Relaxed structures: HfSnS3Se

In HfSnS3Se, one Se atom in 4 was replaced by P, Cl or Br. All runs used one cell of 24 atoms, in which the atoms and the lattice relaxed.

HfSnS3Se (P-1), relaxed in r2SCAN+D3(BJ)-ATM (our DFT code):
{"group": "P-1", "cell": {"a": 3.679, "b": 6.369, "c": 12.65, "alpha": 104.46, "beta": 98.36, "gamma": 90.0}, "sites": [["Hf", "1a", 0, 0, 0], ["Hf", "1e", 0.5, 0.5, 0], ["S", "2i", 0.0579, 0.39, 0.1159], ["S", "2i", 0.1901, 0.8555, 0.3802], ["S", "2i", 0.3104, 0.6416, 0.6208], ["Se", "2i", 0.4339, 0.1003, 0.8678], ["Sn", "2i", 0.2495, 0.2498, 0.499]]}

HfSnS3Se (P-1), relaxed in optB88-vdW (CP2K):
{"group": "P-1", "cell": {"a": 3.726, "b": 6.45, "c": 12.473, "alpha": 75.17, "beta": 81.42, "gamma": 90.0}, "sites": [["Hf", "1a", 0, 0, 0], ["Hf", "1e", 0.5, 0.5, 0], ["S", "2i", 0.0587, 0.3906, 0.8825], ["S", "2i", 0.1876, 0.8516, 0.625], ["S", "2i", 0.3134, 0.643, 0.3731], ["Se", "2i", 0.4327, 0.0991, 0.1348], ["Sn", "2i", 0.2489, 0.2492, 0.5022]]}

P substituting for Se in HfSnS3Se (P-1), 1 in 4, relaxed in r2SCAN+D3(BJ) (our DFT code):
24
Lattice="1.6242 -3.6526 -6.1575 -1.6318 -3.6532 6.1559 -10.6413 1.8145 -6.0137" pbc="T T T"
S -8.753 -1.826 -7.705
S -2.936 -1.833 -6.219
S -6.043 -3.653 -5.955
Se -9.372 -3.666 -4.572
Se -9.399 -0.013 -4.593
S -0.299 -3.646 -4.472
Sn -4.899 -1.833 -4.549
S -3.764 -3.671 -3.154
S -3.759 0.002 -3.155
Hf 0.79 -1.826 -3.084
Hf 0.747 -5.479 -3.044
S -6.859 -5.486 -2.855
S -6.846 -1.829 -2.859
Sn -5.708 -3.66 -1.463
S -10.38 -1.852 -1.548
Sn -5.7 -0.006 -1.461
P -1.212 -5.479 -1.402
Se -1.31 -1.824 -1.447
S -4.578 -1.835 -0.057
Hf -0.042 -7.272 -0.028
Hf -0.039 -3.686 -0.027
S -7.674 -3.662 0.203
Sn -6.545 -1.833 1.604
S -1.927 -3.657 1.685

P substituting for Se in HfSnS3Se (P-1), 1 in 4, relaxed in rVV10 (our DFT code):
24
Lattice="1.6503 -3.714 -6.2629 -1.658 -3.7144 6.2612 -10.5317 1.8446 -6.0423" pbc="T T T"
S -8.623 -1.856 -7.768
Sn -3.999 -3.72 -7.709
S -2.831 -1.863 -6.284
S -6.014 -3.714 -6.025
Se -9.238 -3.727 -4.577
Sn -4.84 -1.864 -4.589
Se -9.274 -0.014 -4.601
S -0.284 -3.706 -4.546
S -3.678 -3.736 -3.169
S -3.671 0.006 -3.172
Hf 0.754 -5.571 -3.089
Hf 0.808 -1.857 -3.138
S -6.844 -5.581 -2.863
S -6.828 -1.859 -2.868
S -10.275 -1.884 -1.505
Se -1.324 -1.855 -1.471
P -1.221 -5.57 -1.424
Sn -5.662 -3.722 -1.449
Hf -0.041 -7.387 -0.035
Hf -0.039 -3.754 -0.034
S -4.504 -1.868 -0.013
S -7.674 -3.726 0.239
S -1.937 -3.719 1.716
Sn -6.52 -1.864 1.668

P substituting for Se in HfSnS3Se (P-1), 1 in 4, relaxed in r2SCAN+D3(BJ)-ATM (our DFT code):
24
Lattice="1.6282 -3.656 -6.1633 -1.6366 -3.6567 6.1615 -10.7253 1.8151 -6.0338" pbc="T T T"
S -8.837 -1.828 -7.728
S -2.976 -1.836 -6.232
S -6.084 -3.658 -5.966
Se -9.457 -3.67 -4.592
Sn -4.94 -1.835 -4.559
Se -9.482 -0.014 -4.613
S -0.296 -3.649 -4.477
S -3.806 -3.674 -3.162
S -3.8 0.001 -3.163
Hf 0.792 -1.828 -3.088
Hf 0.749 -5.484 -3.049
S -6.902 -5.492 -2.865
S -6.889 -1.832 -2.869
S -10.469 -1.856 -1.565
Sn -5.752 -3.664 -1.47
Sn -5.744 -0.006 -1.469
P -1.21 -5.483 -1.404
Se -1.311 -1.826 -1.449
S -4.621 -1.838 -0.064
Hf -0.043 -7.279 -0.029
Hf -0.04 -3.689 -0.028
S -7.719 -3.666 0.197
Sn -6.589 -1.835 1.6
S -1.928 -3.66 1.685

P substituting for Se in HfSnS3Se (P-1), 1 in 4, relaxed in optB88-vdW (CP2K):
24
Lattice="1.6472 -3.709 -6.2469 -1.6542 -3.7097 6.2455 -10.5141 1.8436 -6.0283" pbc="T T T"
S -8.621 -1.858 -7.758
Sn -3.986 -3.711 -7.683
S -2.815 -1.856 -6.259
S -6.013 -3.705 -6.011
Sn -4.866 -5.566 -4.58
Se -9.241 -3.723 -4.576
Sn -4.834 -1.857 -4.573
Se -9.276 -0.015 -4.598
S -0.273 -3.701 -4.535
S -3.662 -3.729 -3.156
S -3.655 0.01 -3.159
Hf 0.75 -5.568 -3.091
Hf 0.807 -1.857 -3.131
S -6.839 -5.57 -2.852
S -6.824 -1.853 -2.857
S -10.27 -1.88 -1.51
Se -1.304 -1.855 -1.467
P -1.208 -5.566 -1.424
Sn -5.646 -3.713 -1.44
Hf -0.039 -7.381 -0.039
Hf -0.037 -3.752 -0.04
S -4.485 -1.861 -0.003
S -7.67 -3.717 0.238
S -1.923 -3.72 1.711

Cl substituting for Se in HfSnS3Se (P-1), 1 in 4, relaxed in r2SCAN+D3(BJ) (our DFT code):
24
Lattice="1.5991 -3.653 -6.1314 -1.5997 -3.6545 6.1321 -10.8013 1.8265 -6.0788" pbc="T T T"
S -8.931 -1.844 -7.757
S -3.044 -1.829 -6.245
S -6.16 -3.65 -5.979
Hf -10.791 -1.783 -6.046
Hf -10.789 1.784 -6.046
Se -9.525 -3.652 -4.666
Sn -5.009 -1.829 -4.579
Se -9.473 0.001 -4.639
S -0.313 -3.663 -4.458
S -3.856 -3.664 -3.192
S -3.857 0.007 -3.192
Hf 0.786 -1.825 -3.064
Hf -11.565 0.001 -3.064
S -6.958 -5.481 -2.888
S -6.95 -1.83 -2.892
S -10.531 -1.806 -1.624
Sn -5.793 -3.656 -1.505
Sn -5.796 -0.002 -1.505
Cl -1.206 -5.479 -1.398
Se -1.311 -1.825 -1.414
S -4.656 -1.829 -0.105
S -7.759 -3.661 0.151
Sn -6.625 -1.829 1.549
S -1.912 -3.642 1.673

Cl substituting for Se in HfSnS3Se (P-1), 1 in 4, relaxed in rVV10 (our DFT code):
24
Lattice="1.6273 -3.7149 -6.2353 -1.6275 -3.7166 6.2363 -10.7004 1.8585 -6.1063" pbc="T T T"
S -8.818 -1.876 -7.816
S -2.94 -1.858 -6.308
S -6.132 -3.711 -6.053
Hf -10.691 -1.81 -6.072
Hf -10.689 1.811 -6.071
Se -9.407 -3.714 -4.673
Sn -4.955 -1.858 -4.62
Se -9.352 0.002 -4.642
S -0.301 -3.727 -4.53
S -3.769 -3.729 -3.21
S -3.771 0.013 -3.21
Hf 0.799 -1.858 -3.115
Hf -11.475 0.001 -3.046
S -6.943 -5.571 -2.895
S -6.934 -1.86 -2.898
S -10.447 -1.835 -1.579
Sn -5.742 -3.716 -1.49
Sn -5.746 0 -1.491
Cl -1.217 -5.574 -1.418
Se -1.33 -1.858 -1.437
S -4.583 -1.858 -0.06
S -7.759 -3.72 0.181
Sn -6.603 -1.858 1.611
S -1.929 -3.706 1.705

Cl substituting for Se in HfSnS3Se (P-1), 1 in 4, relaxed in r2SCAN+D3(BJ)-ATM (our DFT code):
24
Lattice="1.6006 -3.6569 -6.1378 -1.601 -3.6581 6.1384 -10.8873 1.8287 -6.1051" pbc="T T T"
S -9.018 -1.846 -7.785
S -3.088 -1.83 -6.263
Hf -10.876 -1.784 -6.072
Hf -10.874 1.785 -6.072
S -6.202 -3.654 -5.995
Se -9.61 -3.656 -4.691
Se -9.557 0.001 -4.663
Sn -5.051 -1.83 -4.594
S -0.311 -3.668 -4.462
S -3.899 -3.667 -3.205
S -3.9 0.007 -3.206
Hf 0.786 -1.828 -3.067
Hf -11.65 0 -3.088
S -7.001 -5.486 -2.901
S -6.994 -1.831 -2.905
S -10.619 -1.809 -1.647
Sn -5.838 -3.658 -1.517
Sn -5.841 -0.001 -1.518
Cl -1.206 -5.486 -1.399
Se -1.31 -1.828 -1.414
S -4.7 -1.83 -0.117
S -7.802 -3.663 0.143
Sn -6.667 -1.83 1.541
S -1.912 -3.646 1.676

Cl substituting for Se in HfSnS3Se (P-1), 1 in 4, relaxed in optB88-vdW (CP2K):
24
Lattice="1.6238 -3.7058 -6.218 -1.6242 -3.7075 6.2189 -10.6969 1.8536 -6.0942" pbc="T T T"
S -8.829 -1.876 -7.8
Sn -4.117 -3.702 -7.709
S -2.931 -1.85 -6.292
Hf -10.686 -1.811 -6.059
Hf -10.685 1.804 -6.056
S -6.141 -3.698 -6.047
Se -9.423 -3.709 -4.667
Sn -4.956 -1.85 -4.612
Se -9.367 -0.003 -4.637
S -0.289 -3.723 -4.512
S -3.761 -3.718 -3.203
S -3.764 0.019 -3.203
Hf 0.796 -1.856 -3.106
Hf -11.468 -0.006 -3.038
S -6.949 -5.554 -2.892
S -6.938 -1.852 -2.895
S -10.454 -1.836 -1.58
Sn -5.735 -3.703 -1.49
Cl -1.201 -5.564 -1.409
Se -1.311 -1.857 -1.426
S -4.573 -1.849 -0.059
S -7.763 -3.707 0.17
Sn -6.605 -1.849 1.6
S -1.913 -3.7 1.705

Br substituting for Se in HfSnS3Se (P-1), 1 in 4, relaxed in r2SCAN+D3(BJ) (our DFT code):
24
Lattice="1.6049 -3.6618 -6.1425 -1.6052 -3.6627 6.143 -10.8625 1.8311 -6.0958" pbc="T T T"
S -8.972 -1.848 -7.774
S -3.092 -1.833 -6.254
Hf -10.821 -1.777 -6.053
Hf -10.819 1.78 -6.052
S -6.2 -3.663 -5.996
Se -9.566 -3.66 -4.678
Sn -5.064 -1.833 -4.595
Se -9.496 0.001 -4.645
S -0.278 -3.672 -4.46
S -3.902 -3.665 -3.207
S -3.905 -0.001 -3.207
Hf -11.594 0.001 -3.079
Hf -11.655 -3.661 -3.018
S -6.995 -5.493 -2.896
S -6.995 -1.835 -2.897
S -10.577 -1.81 -1.63
Sn -5.836 -3.663 -1.511
Sn -5.84 -0.003 -1.512
Br -1.347 -5.492 -1.441
Se -1.281 -1.83 -1.41
S -4.698 -1.832 -0.11
S -7.804 -3.665 0.145
Sn -6.668 -1.833 1.547
S -1.883 -3.65 1.683

Br substituting for Se in HfSnS3Se (P-1), 1 in 4, relaxed in rVV10 (our DFT code):
24
Lattice="1.6341 -3.7236 -6.2473 -1.6336 -3.725 6.2482 -10.7618 1.8638 -6.1228" pbc="T T T"
Hf -9.937 0.001 -9.24
S -8.859 -1.879 -7.833
S -2.989 -1.862 -6.314
S -6.172 -3.724 -6.071
Hf -10.72 -1.804 -6.077
Hf -10.719 1.806 -6.077
Se -9.45 -3.722 -4.684
Sn -5.014 -1.862 -4.637
Se -9.375 0.003 -4.648
S -0.266 -3.736 -4.533
S -3.815 -3.725 -3.225
S -3.818 0.001 -3.225
Hf -11.504 0.001 -3.06
S -6.977 -5.582 -2.902
S -6.98 -1.864 -2.901
S -10.494 -1.838 -1.584
Br -1.364 -5.587 -1.463
Sn -5.782 -3.723 -1.495
Sn -5.789 0 -1.496
Se -1.301 -1.862 -1.433
S -4.621 -1.861 -0.064
S -7.804 -3.723 0.175
Sn -6.643 -1.861 1.61
S -1.899 -3.714 1.714

Br substituting for Se in HfSnS3Se (P-1), 1 in 4, relaxed in r2SCAN+D3(BJ)-ATM (our DFT code):
24
Lattice="1.6066 -3.6657 -6.1492 -1.6067 -3.6665 6.1496 -10.9505 1.8332 -6.1225" pbc="T T T"
S -9.059 -1.85 -7.803
S -3.137 -1.835 -6.274
Hf -10.907 -1.779 -6.079
Hf -10.906 1.781 -6.079
S -6.244 -3.666 -6.011
Se -9.653 -3.664 -4.704
Se -9.581 0.001 -4.67
Sn -5.106 -1.835 -4.609
S -0.274 -3.676 -4.464
S -3.947 -3.669 -3.219
S -3.949 0 -3.219
Hf -11.681 0.001 -3.103
Hf -11.742 -3.665 -3.041
S -7.041 -5.498 -2.91
S -7.041 -1.836 -2.911
S -10.666 -1.812 -1.653
Sn -5.884 -3.666 -1.523
Sn -5.887 -0.002 -1.524
Br -1.348 -5.498 -1.442
Se -1.279 -1.832 -1.411
S -4.745 -1.834 -0.122
S -7.85 -3.668 0.137
Sn -6.713 -1.834 1.539
S -1.881 -3.654 1.685

Br substituting for Se in HfSnS3Se (P-1), 1 in 4, relaxed in optB88-vdW (CP2K):
24
Lattice="1.6305 -3.7153 -6.2301 -1.6299 -3.7166 6.231 -10.7655 1.8597 -6.1131" pbc="T T T"
S -8.877 -1.875 -7.82
S -2.984 -1.86 -6.298
S -6.183 -3.718 -6.065
Hf -10.726 -1.797 -6.066
Hf -10.724 1.803 -6.064
Se -9.472 -3.712 -4.684
Sn -5.021 -1.859 -4.63
Se -9.397 0.004 -4.645
S -0.254 -3.727 -4.516
S -3.81 -3.719 -3.219
S -3.814 0.002 -3.219
Hf -11.507 0.002 -3.055
Hf -11.569 -3.714 -2.99
S -6.986 -5.571 -2.9
S -6.988 -1.861 -2.898
S -10.509 -1.832 -1.588
Br -1.346 -5.573 -1.454
Sn -5.778 -3.716 -1.495
Sn -5.786 -0.002 -1.497
Se -1.282 -1.856 -1.425
S -4.614 -1.857 -0.064
S -7.811 -3.715 0.164
Sn -6.647 -1.859 1.601
S -1.884 -3.704 1.714
